Relaxed structures: Mg2CoZn3

Shear strain was applied to Mg2CoZn3 between [11-20] and [1-100]. The strain is the decrease of the right angle between them, in hundredths of a radian. Indices refer to the conventional cell of the ordered crystal (R-3m). On the cubic axes of the simpler crystal in which Co and Zn aren't told apart, [11-20] is of the type <110> and [1-100] is of the type <211>. Only the atoms relaxed in the strained cells.

Mg2CoZn3 (R-3m), relaxed in r2SCAN+rVV10:
{"group": "R-3m", "cell": {"a": 5.005, "c": 12.185}, "sites": [["Co", "3a", 0, 0, 0], ["Mg", "6c", 0, 0, 0.3696], ["Zn", "9d", 0, 0.5, 0.5]]}

Mg2CoZn3 (R-3m), relaxed in HISS:
{"group": "R-3m", "cell": {"a": 5.027, "c": 12.329}, "sites": [["Co", "3a", 0, 0, 0], ["Mg", "6c", 0, 0, 0.3685], ["Zn", "9d", 0, 0.5, 0.5]]}

Mg2CoZn3 (R-3m), relaxed in HSE06:
{"group": "R-3m", "cell": {"a": 5.06, "c": 12.325}, "sites": [["Co", "3a", 0, 0, 0], ["Mg", "6c", 0, 0, 0.3688], ["Zn", "9d", 0, 0.5, 0.5]]}

Mg2CoZn3 (R-3m), +1.2% shear strain between [11-20] and [1-100], relaxed in r2SCAN:
{"group": "P-1", "cell": {"a": 4.992, "b": 4.996, "c": 5.009, "alpha": 89.8, "beta": 60.28, "gamma": 60.09}, "sites": [["Co", "1a", 0, 0, 0], ["Mg", "2i", 0.2601, 0.3695, 0.6315], ["Zn", "1b", 0, 0, 0.5], ["Zn", "1d", 0.5, 0, 0], ["Zn", "1e", 0.5, 0.5, 0]]}

Mg2CoZn3 (R-3m), +1.2% shear strain between [11-20] and [1-100], relaxed in PBEsol:
{"group": "P-1", "cell": {"a": 4.974, "b": 4.982, "c": 4.992, "alpha": 89.8, "beta": 60.33, "gamma": 60.06}, "sites": [["Co", "1a", 0, 0, 0], ["Mg", "2i", 0.2597, 0.3697, 0.6313], ["Zn", "1b", 0, 0, 0.5], ["Zn", "1d", 0.5, 0, 0], ["Zn", "1e", 0.5, 0.5, 0]]}

Mg2CoZn3 (R-3m), +1.2% shear strain between [11-20] and [1-100], relaxed in r2SCAN+rVV10:
{"group": "P-1", "cell": {"a": 4.975, "b": 4.979, "c": 4.993, "alpha": 89.8, "beta": 60.29, "gamma": 60.09}, "sites": [["Co", "1a", 0, 0, 0], ["Mg", "2i", 0.2598, 0.3697, 0.6313], ["Zn", "1b", 0, 0, 0.5], ["Zn", "1d", 0.5, 0, 0], ["Zn", "1e", 0.5, 0.5, 0]]}

Mg2CoZn3 (R-3m), +1.2% shear strain between [11-20] and [1-100], relaxed in HISS:
{"group": "P-1", "cell": {"a": 5.002, "b": 5.023, "c": 5.028, "alpha": 60.19, "beta": 60.52, "gamma": 60.25}, "sites": [["Co", "1a", 0, 0, 0], ["Mg", "2i", 0.3687, 0.8945, 0.3671], ["Zn", "1c", 0, 0.5, 0], ["Zn", "1e", 0.5, 0.5, 0], ["Zn", "1g", 0, 0.5, 0.5]]}

Mg2CoZn3 (R-3m), +1.2% shear strain between [11-20] and [1-100], relaxed in HSE06:
{"group": "P-1", "cell": {"a": 5.033, "b": 5.034, "c": 5.05, "alpha": 89.8, "beta": 60.24, "gamma": 60.11}, "sites": [["Co", "1a", 0, 0, 0], ["Mg", "2i", 0.2613, 0.3688, 0.6323], ["Zn", "1b", 0, 0, 0.5], ["Zn", "1d", 0.5, 0, 0], ["Zn", "1e", 0.5, 0.5, 0]]}

Mg2CoZn3 (R-3m), +2.4% shear strain between [11-20] and [1-100], relaxed in r2SCAN:
{"group": "P-1", "cell": {"a": 4.97, "b": 4.983, "c": 5.018, "alpha": 60.29, "beta": 89.6, "gamma": 60.32}, "sites": [["Co", "1a", 0, 0, 0], ["Mg", "2i", 0.3696, 0.2591, 0.6324], ["Zn", "1b", 0, 0, 0.5], ["Zn", "1c", 0, 0.5, 0], ["Zn", "1e", 0.5, 0.5, 0]]}

Mg2CoZn3 (R-3m), +2.4% shear strain between [11-20] and [1-100], relaxed in PBEsol:
{"group": "P-1", "cell": {"a": 4.956, "b": 4.966, "c": 5.0, "alpha": 60.34, "beta": 89.6, "gamma": 60.3}, "sites": [["Co", "1a", 0, 0, 0], ["Mg", "2i", 0.3698, 0.2587, 0.6322], ["Zn", "1b", 0, 0, 0.5], ["Zn", "1c", 0, 0.5, 0], ["Zn", "1e", 0.5, 0.5, 0]]}

Mg2CoZn3 (R-3m), +2.4% shear strain between [11-20] and [1-100], relaxed in r2SCAN+rVV10:
{"group": "P-1", "cell": {"a": 4.953, "b": 4.967, "c": 5.001, "alpha": 60.29, "beta": 89.6, "gamma": 60.32}, "sites": [["Co", "1a", 0, 0, 0], ["Mg", "2i", 0.3697, 0.2589, 0.6322], ["Zn", "1b", 0, 0, 0.5], ["Zn", "1c", 0, 0.5, 0], ["Zn", "1e", 0.5, 0.5, 0]]}

Mg2CoZn3 (R-3m), +2.4% shear strain between [11-20] and [1-100], relaxed in HISS:
{"group": "P-1", "cell": {"a": 4.976, "b": 5.014, "c": 5.028, "alpha": 60.37, "beta": 61.03, "gamma": 60.48}, "sites": [["Co", "1a", 0, 0, 0], ["Mg", "2i", 0.3688, 0.8945, 0.3659], ["Zn", "1c", 0, 0.5, 0], ["Zn", "1e", 0.5, 0.5, 0], ["Zn", "1g", 0, 0.5, 0.5]]}

Mg2CoZn3 (R-3m), +2.4% shear strain between [11-20] and [1-100], relaxed in HSE06:
{"group": "P-1", "cell": {"a": 5.007, "b": 5.024, "c": 5.059, "alpha": 60.24, "beta": 89.6, "gamma": 60.34}, "sites": [["Co", "1a", 0, 0, 0], ["Mg", "2i", 0.3689, 0.2601, 0.6335], ["Zn", "1b", 0, 0, 0.5], ["Zn", "1c", 0, 0.5, 0], ["Zn", "1e", 0.5, 0.5, 0]]}

Mg2CoZn3 (R-3m), +3.6% shear strain between [11-20] and [1-100], relaxed in r2SCAN:
{"group": "P-1", "cell": {"a": 4.944, "b": 4.974, "c": 5.023, "alpha": 60.37, "beta": 61.56, "gamma": 60.56}, "sites": [["Co", "1a", 0, 0, 0], ["Mg", "2i", 0.3697, 0.8915, 0.3667], ["Zn", "1c", 0, 0.5, 0], ["Zn", "1e", 0.5, 0.5, 0], ["Zn", "1g", 0, 0.5, 0.5]]}

Mg2CoZn3 (R-3m), +3.6% shear strain between [11-20] and [1-100], relaxed in PBEsol:
{"group": "P-1", "cell": {"a": 4.93, "b": 4.957, "c": 5.009, "alpha": 60.35, "beta": 61.56, "gamma": 60.53}, "sites": [["Co", "1a", 0, 0, 0], ["Mg", "2i", 0.3699, 0.8909, 0.3668], ["Zn", "1c", 0, 0.5, 0], ["Zn", "1e", 0.5, 0.5, 0], ["Zn", "1g", 0, 0.5, 0.5]]}

Mg2CoZn3 (R-3m), +3.6% shear strain between [11-20] and [1-100], relaxed in r2SCAN+rVV10:
{"group": "P-1", "cell": {"a": 4.928, "b": 4.958, "c": 5.006, "alpha": 60.37, "beta": 61.56, "gamma": 60.55}, "sites": [["Co", "1a", 0, 0, 0], ["Mg", "2i", 0.3698, 0.8911, 0.367], ["Zn", "1c", 0, 0.5, 0], ["Zn", "1e", 0.5, 0.5, 0], ["Zn", "1g", 0, 0.5, 0.5]]}

Mg2CoZn3 (R-3m), +3.6% shear strain between [11-20] and [1-100], relaxed in HISS:
{"group": "P-1", "cell": {"a": 4.95, "b": 5.005, "c": 5.029, "alpha": 60.54, "beta": 61.56, "gamma": 60.72}, "sites": [["Co", "1a", 0, 0, 0], ["Mg", "2i", 0.369, 0.8944, 0.3647], ["Zn", "1c", 0, 0.5, 0], ["Zn", "1e", 0.5, 0.5, 0], ["Zn", "1g", 0, 0.5, 0.5]]}

Mg2CoZn3 (R-3m), +3.6% shear strain between [11-20] and [1-100], relaxed in HSE06:
{"group": "P-1", "cell": {"a": 4.981, "b": 5.015, "c": 5.061, "alpha": 60.39, "beta": 61.56, "gamma": 60.58}, "sites": [["Co", "1a", 0, 0, 0], ["Mg", "2i", 0.3691, 0.8935, 0.3654], ["Zn", "1c", 0, 0.5, 0], ["Zn", "1e", 0.5, 0.5, 0], ["Zn", "1g", 0, 0.5, 0.5]]}
